Crystal record: Mg2Sn4Te2SSe3 (Cm)

Mg2Sn4Te2SSe3 was built from Mg2Pb4S3Se3 (Cm; itself made from PbS by substitution) by replacing Pb by Ge, then replacing 66.7% of the S by Te in an ordered pattern, then replacing Ge by Sn.

We optimised the atoms and lattice with plane-wave PBEsol in our DFT code, keeping the symmetry. We then ran the hybrid HSE06 (VASP) on the result. For comparison we relaxed it with the machine-learned potential MACE-MPA-0.

Computing times, on virtual CPUs of a shared AMD EPYC server
Method | k-points | One run
PBEsol (our DFT code) | 8×5×8 | 4.5 min on 2 CPUs
HSEsol (our DFT code) | 5×3×5 | 61 s on 6 CPUs
HSE06 (VASP) | 5×3×5 | not given
MACE-MPA-0 | n/a | under 1 s on 1 CPU
One run is the wall time to compute the 12-atom cell from scratch, at fixed geometry with those k-points, plus any analysis of its bands, orbitals and charges, which differs between methods.

Spin-orbit coupling is left out of the properties listed below, though the crystal holds Te. The formation energy's elemental references include the S8 molecule. A review of the runs doubts the band gap from HSE06 (VASP) and HSEsol (our DFT code), as the k-points may have missed a band edge, or a crossing of bands.

The crystal is monoclinic (Cm). Its primitive cell in fractional coordinates:
a, b, c = 4.162, 7.257, 11.054 Å; α, β, γ = 109.16°, 100.85°, 90°
Mg 0.0033 0.9736 0.0066
Mg 0.5115 0.5465 0.023
Te 0.9332 0.2675 0.8665
Te 0.7464 0.7445 0.4927
S 0.0722 0.7466 0.1444
Se 0.424 0.7566 0.848
Se 0.2461 0.2473 0.4921
Se 0.5696 0.229 0.1393
Sn 0.3394 0.009 0.6788
Sn 0.8369 0.4985 0.6738
Sn 0.6605 0.0071 0.3211
Sn 0.1568 0.4738 0.3137

Property | PBEsol | HSE06 | MACE-MPA-0
Band gap (eV) | 0.00 | 0.22 | n/a
Formation energy (eV/atom) | −0.595 | n/a | −0.593
Volume per atom (Å³) | 25.76 | n/a | 27.08
Bulk modulus (GPa) | 51 | n/a | 37
Shear modulus (GPa) | 25 | n/a | 15

It has no band gap in PBEsol. r2SCAN in the program VASP has no result, as its relaxation didn't settle in 14 steps.

At 0 K, PBEsol finds no imaginary vibration at the zone centre.